Relaxed structures: Cu3Sn

Superlattices of Cu3Sn and Cu3In were built with (0001) interfaces. Each has n planes of Sn and then n of In, and n was varied. Each stands free: its atoms and lattice relaxed, so the two kinds of layer share one in-plane lattice. The two pure crystals are given unstrained, in the same structure.

Cu6InSn (P-6m2), 1 + 1 superlattice, relaxed in r2SCAN (VASP):
{"group": "P-6m2", "cell": {"a": 5.46, "c": 4.323}, "sites": [["Cu", "3j", 0.5105, 0.0209, 0], ["Cu", "3k", 0.3536, 0.1768, 0.5], ["In", "1a", 0, 0, 0], ["Sn", "1d", "1/3", "2/3", 0.5]]}

Cu6InSn (P-6m2), 1 + 1 superlattice, relaxed in PBEsol (VASP):
{"group": "P-6m2", "cell": {"a": 5.432, "c": 4.302}, "sites": [["Cu", "3j", 0.5102, 0.0204, 0], ["Cu", "3k", 0.3528, 0.1764, 0.5], ["In", "1a", 0, 0, 0], ["Sn", "1d", "1/3", "2/3", 0.5]]}

Cu6InSn (P-3m1), 2 + 2 superlattice, relaxed in PBEsol (VASP):
{"group": "P-3m1", "cell": {"a": 5.463, "c": 8.522}, "sites": [["Cu", "6i", 0.1556, 0.3111, 0.1249], ["Cu", "6i", 0.1566, 0.3132, 0.6251], ["In", "2d", "1/3", "2/3", 0.8772], ["Sn", "2d", "1/3", "2/3", 0.3723]]}

Cu3In (P63/mmc), relaxed in r2SCAN (VASP):
{"group": "P6_3/mmc", "cell": {"a": 5.483, "c": 4.272}, "sites": [["Cu", "6h", 0.1556, 0.3112, 0.75], ["In", "2c", "1/3", "2/3", 0.25]]}

Cu3In (P63/mmc), relaxed in PBEsol (VASP):
{"group": "P6_3/mmc", "cell": {"a": 5.45, "c": 4.256}, "sites": [["Cu", "6h", 0.1561, 0.3122, 0.75], ["In", "2c", "1/3", "2/3", 0.25]]}
